Ti3Rh5Al4 (Pmm2)

Ti3Rh5Al4 was modelled from Ti3Co5Al4 (Pmm2; itself made from TiCo3 by substitution) by replacing Co by Rh.

We optimised the atoms and lattice with plane-wave PBEsol in our DFT code, keeping the symmetry. We then ran r2SCAN (VASP) on the result. For comparison we relaxed it with the machine-learned potential MACE-MPA-0.

Computing times, on virtual CPUs of a shared AMD EPYC server
Method | k-points | One run
PBEsol (our DFT code) | 11×8×3 | 94 s on 1 CPU
r2SCAN (VASP) | 11×8×3 | not given
OFR2 (VASP) | 11×8×3 | not given
MACE-MPA-0 | n/a | under 1 s on 1 CPU
One run is the wall time to compute the 12-atom cell from scratch, at fixed geometry with those k-points, plus any analysis of its bands, orbitals and charges, which differs between methods.

A machine-learned potential finds that this structure, once disturbed, distorts and gains at least 29 meV per atom. The density of states is a broadened average over interpolated bands, and can be 20% or more from the value at the Fermi level itself.

The crystal is orthorhombic, Pmm2 (No. 25), with a = 2.987 Å, b = 4.216 Å, c = 13.584 Å. Its sites are Al 1c (1/2, 0, 0.1784), 1d (1/2, 1/2, 0.3041), 1b (0, 1/2, 0.5036), 1b (0, 1/2, 0.8289); Ti 1a (0, 0, 0.9994), 1a (0, 0, 0.3534), 1a (0, 0, 0.6732); Rh 1d (1/2, 1/2, 0.9784), 1b (0, 1/2, 0.1507), 1c (1/2, 0, 0.5220), 1d (1/2, 1/2, 0.6749), 1c (1/2, 0, 0.8330).

Property | Method and value
Formation energy (eV/atom) | PBEsol gives −0.767, MACE-MPA-0 gives −0.782
Volume per atom (Å³) | PBEsol gives 14.26, MACE-MPA-0 gives 14.52
Density of states within 0.4 eV of E_F (states/eV per atom) | PBEsol gives 0.59, r2SCAN gives 0.53

It has no band gap in PBEsol, and the states at the Fermi level are mainly Ti d and Rh d. The hybrid HSE06 in our DFT code has no result, as its electronic state failed the program's own checks.

At 0 K, MACE-MPA-0 finds it unstable, with imaginary vibration at the zone centre (down to 33i cm⁻¹).